Relaxed structures: Cd3HgSTe3

In Cd3HgSTe3, every Cd atom was replaced by Mg, Mn or Zn. Each began in the structure of Cd3HgSTe3, and the atoms and the lattice relaxed within its symmetry.

Zn3HgSTe3 (P3m1), held on the lattice of Cd3HgSTe3, relaxed in PBEsol (VASP):
{"group": "P3m1", "cell": {"a": 4.484, "c": 14.659}, "sites": [["Hg", "1c", "2/3", "1/3", 0.7592], ["S", "1b", "1/3", "2/3", 0.1878], ["Te", "1b", "1/3", "2/3", 0.6753], ["Te", "1c", "2/3", "1/3", 0.4229], ["Te", "1c", "2/3", "1/3", 0.9583], ["Zn", "1b", "1/3", "2/3", 0.0244], ["Zn", "1b", "1/3", "2/3", 0.487], ["Zn", "1c", "2/3", "1/3", 0.2351]]}
